Relaxed structures: Sc2Ge2Te5

One point defect at a time was put into Sc2Ge2Te5: Sc vacancy; Ge interstitial; O interstitial. The perfect cell has 36 atoms. Its lattice was held, and the atoms relaxed.

A neutral O interstitial in Sc2Ge2Te5 (P-3m1), 36-atom cell, relaxed in rev-vdW-DF2 (VASP):
{"group": "P-3m1", "cell": {"a": 8.339, "c": 17.06}, "sites": [["Ge", "2d", "1/3", "2/3", 0.1133], ["Ge", "6i", 0.1682, 0.3365, 0.9012], ["O", "1b", 0, 0, 0.5], ["Sc", "2c", 0, 0, 0.3907], ["Sc", "6i", 0.0083, 0.5041, 0.3088], ["Te", "1a", 0, 0, 0], ["Te", "2d", "1/3", "2/3", 0.4024], ["Te", "2d", "1/3", "2/3", 0.7984], ["Te", "3e", 0, 0.5, 0], ["Te", "6i", 0.1636, 0.3272, 0.2053], ["Te", "6i", 0.1908, 0.3817, 0.5965]]}
